Relaxed structures: GeSi5

In GeSi5, one Si atom in 30 (site 1 of 5) was replaced by Al or P. All runs used one cell of 36 atoms, in which the atoms and the lattice relaxed.

Al substituting for Si (site 1 of 5) in GeSi5 (Cmc21), 1 in 30, relaxed in r2SCAN (VASP):
36
Lattice="5.7352 -5.4137 -0.0192 -5.7352 -5.4137 -0.0192 0 -0.0455 -12.814" pbc="T T T"
Si -1.919 -8.131 -12.152
Si 1.912 -8.133 -12.159
Si 0.008 -2.717 -12.133
Ge 1.912 -5.802 -11.683
Ge -1.91 -5.802 -11.645
Ge -0.002 -0.388 -11.626
Si -3.823 -4.661 -10.786
Si 0.011 -4.674 -10.797
Si 3.813 -4.674 -10.797
Si 0.009 -4.619 -8.455
Si 3.815 -4.619 -8.455
Si -3.823 -4.616 -8.438
Si -1.904 -5.723 -7.616
Si 1.912 -5.715 -7.56
Si -0.008 -0.309 -7.597
Si -1.876 -8.016 -7.25
Si 1.912 -8.025 -7.157
Si -0.036 -2.603 -7.231
Si -0.04 -8.202 -5.746
Si -1.872 -2.789 -5.727
Al 1.912 -2.754 -5.65
Ge -0.01 -10.521 -5.277
Ge -1.902 -5.108 -5.258
Ge 1.912 -5.126 -5.195
Si -0.004 -6.28 -4.388
Si 3.827 -6.28 -4.388
Si -3.823 -6.166 -4.325
Si -3.823 -6.174 -1.998
Si -0.007 -6.23 -2.035
Si 3.831 -6.23 -2.035
Si -0.01 -10.53 -1.194
Si -1.902 -5.116 -1.175
Si 1.912 -5.119 -1.219
Si -0.007 -8.233 -0.738
Si -1.905 -2.819 -0.719
Si 1.912 -2.812 -0.739

Al substituting for Si (site 1 of 5) in GeSi5 (Cmc21), 1 in 30, relaxed in PBE (GPAW):
36
Lattice="5.7833 -5.4561 -0.0193 -5.7833 -5.4561 -0.0193 0 -0.0459 -12.9247" pbc="T T T"
Si -1.936 -8.207 -12.262
Si 1.928 -8.209 -12.269
Si 0.008 -2.751 -12.242
Ge 1.928 -5.85 -11.788
Ge -1.926 -5.85 -11.746
Ge -0.002 -0.394 -11.727
Si -3.856 -4.691 -10.868
Si 0.011 -4.704 -10.88
Si 3.844 -4.704 -10.88
Si -3.856 -4.646 -8.501
Si 0.008 -4.648 -8.52
Si 3.848 -4.648 -8.52
Si -1.919 -5.766 -7.686
Si -0.009 -0.31 -7.667
Si 1.928 -5.755 -7.627
Si -1.895 -8.076 -7.302
Si -0.033 -2.62 -7.283
Si 1.928 -8.081 -7.213
Si -0.036 -8.255 -5.81
Si -1.892 -2.799 -5.791
Al 1.928 -2.759 -5.715
Ge -0.01 -10.6 -5.325
Ge -1.918 -5.144 -5.305
Ge 1.928 -5.156 -5.239
Si -0.004 -6.336 -4.424
Si 3.859 -6.336 -4.424
Si -3.856 -6.223 -4.357
Si -0.007 -6.286 -2.053
Si 3.863 -6.286 -2.053
Si -3.856 -6.228 -2.014
Si -0.011 -10.617 -1.208
Si -1.917 -5.161 -1.188
Si 1.928 -5.163 -1.237
Si -0.007 -8.302 -0.745
Si -1.921 -2.846 -0.726
Si 1.928 -2.839 -0.747

P substituting for Si (site 1 of 5) in GeSi5 (Cmc21), 1 in 30, relaxed in r2SCAN (VASP):
36
Lattice="5.8427 -5.346 0.0171 -5.8427 -5.346 0.0171 0 0.0408 -12.6473" pbc="T T T"
Si -1.941 -7.959 -11.967
Si 1.948 -7.958 -11.962
Si -0.007 -2.613 -11.984
Ge -1.95 -5.648 -11.46
Ge 0.002 -0.302 -11.477
Ge 1.948 -5.648 -11.436
Si -3.895 -4.551 -10.638
Si -0.006 -4.543 -10.632
Si 3.901 -4.543 -10.632
Si -3.895 -4.546 -8.294
Si -0.004 -4.546 -8.282
Si 3.899 -4.546 -8.282
Si -1.956 -5.597 -7.466
Si 1.948 -5.612 -7.519
Si 0.008 -0.251 -7.484
Si -1.933 -7.888 -6.97
Si 1.948 -7.889 -7.004
Si -0.014 -2.542 -6.987
P 1.948 -2.673 -5.689
Si 0.018 -8.005 -5.615
Si -1.966 -2.659 -5.632
Ge 1.948 -4.999 -5.184
Ge 0.004 -10.332 -5.112
Ge -1.952 -4.986 -5.129
Si -3.895 -6.107 -4.319
Si -0.004 -6.054 -4.277
Si 3.899 -6.054 -4.277
Si -3.895 -6.161 -1.959
Si 0.005 -6.12 -1.936
Si 3.89 -6.12 -1.936
Si -1.953 -5.071 -1.166
Si 0.006 -10.417 -1.149
Si 1.948 -5.069 -1.136
Si 0.006 -8.133 -0.677
Si -1.953 -2.787 -0.694
Si 1.948 -2.793 -0.676

P substituting for Si (site 1 of 5) in GeSi5 (Cmc21), 1 in 30, relaxed in PBE (GPAW):
36
Lattice="5.899 -5.3814 0.0174 -5.899 -5.3814 0.0174 0 0.0413 -12.7505" pbc="T T T"
Si -1.959 -8.026 -12.074
Si 1.966 -8.024 -12.069
Si -0.007 -2.644 -12.091
Ge -1.968 -5.69 -11.554
Ge 0.002 -0.309 -11.571
Ge 1.966 -5.691 -11.526
Si -3.933 -4.581 -10.722
Si -0.007 -4.572 -10.716
Si 3.939 -4.572 -10.716
Si -3.933 -4.572 -8.36
Si -0.005 -4.571 -8.347
Si 3.938 -4.571 -8.347
Si 1.966 -5.644 -7.589
Si -1.975 -5.626 -7.53
Si 0.009 -0.245 -7.548
Si 1.966 -7.937 -7.06
Si -1.951 -7.933 -7.026
Si -0.015 -2.552 -7.044
Si 0.018 -8.043 -5.667
Si -1.985 -2.661 -5.685
P 1.966 -2.679 -5.74
Ge 0.003 -10.394 -5.15
Ge -1.969 -5.013 -5.168
Ge 1.966 -5.036 -5.228
Si -3.933 -6.146 -4.346
Si -0.005 -6.095 -4.303
Si 3.937 -6.095 -4.303
Si -3.933 -6.206 -1.969
Si 0.005 -6.164 -1.944
Si 3.927 -6.164 -1.944
Si 0.006 -10.491 -1.163
Si -1.973 -5.11 -1.181
Si 1.966 -5.109 -1.147
Si 0.006 -8.193 -0.68
Si -1.972 -2.811 -0.697
Si 1.966 -2.817 -0.679
